Computed properties of Ca2Mg3Zn (R-3m)

The starting structure is a calculated one from the Alexandria database (agm003204304).

We optimised the atoms and lattice with plane-wave r2SCAN in our DFT code, keeping the symmetry. For comparison we relaxed it with PBEsol (our DFT code).

Computing times, on virtual CPUs of a shared AMD EPYC server
Method | k-points | One run
r2SCAN (our DFT code) | 7×7×7 | 36 s on 1 CPU
PBEsol (our DFT code) | 7×7×7 | 24 s on 1 CPU
r2SCAN+D4 (VASP) | 7×7×7 | not given
OFR2 (VASP) | 7×7×7 | not given
HSE06 (our DFT code) | 6×6×6 | 72 s on 4 CPUs
HSEsol (our DFT code) | 6×6×6 | 52 s on 4 CPUs
One run is the wall time to compute the 6-atom cell from scratch, at fixed geometry with those k-points, plus any analysis of its bands, orbitals and charges, which differs between methods.

The plasma energy is the unscreened one, from the bands' slopes on the Fermi surface, which was sampled on a fine grid of its own, and not on the k-mesh. It is not the plasmon's energy, which is shifted by transitions between bands. Among metals that have been measured, Drude fits to optical data mostly come within 10% of such values for simple and noble metals. They are up to about 40% lower for transition metals and their compounds, and lower still for strongly correlated ones. The mean over directions is a root mean square. The resistivity is only the part that phonons cause in a perfect, ordered crystal, by the Boltzmann equation with harmonic phonons and no thermal expansion. In tests, half of 74 compounds measured 1.1 to 2 times r2SCAN's value, or 1.2 to 2.1 times PBEsol's, in part from their defects. A quarter measured more, carbides often several times as much, and a few about a third less than was computed. The mean over directions is the inverse of the mean conductivity, and is near a polycrystal's value.

Property | r2SCAN | PBEsol
Formation energy (eV/atom) | −0.147 | −0.138
Volume per atom (Å³) | 25.88 | 25.26
Resistivity from phonons at 300 K (mean over directions), in μΩ cm | 14.4 | 16.0
Drude plasma energy (mean over directions), in eV | 5.41 | 5.16

It has no band gap in r2SCAN. It has none in HSE06 or HSEsol either.

At 0 K, r2SCAN finds no imaginary vibration in a supercell of 48 atoms.

data_Ca2Mg3Zn
_symmetry_space_group_name_H-M 'R-3m'
_symmetry_Int_Tables_number 166
_cell_length_a 6.061
_cell_length_b 6.061
_cell_length_c 14.643
_cell_angle_alpha 90
_cell_angle_beta 90
_cell_angle_gamma 120
loop_
_atom_site_label
_atom_site_fract_x
_atom_site_fract_y
_atom_site_fract_z
Mg1 0 0.5 0.5
Ca1 0 0 0.3735
Zn1 0 0 0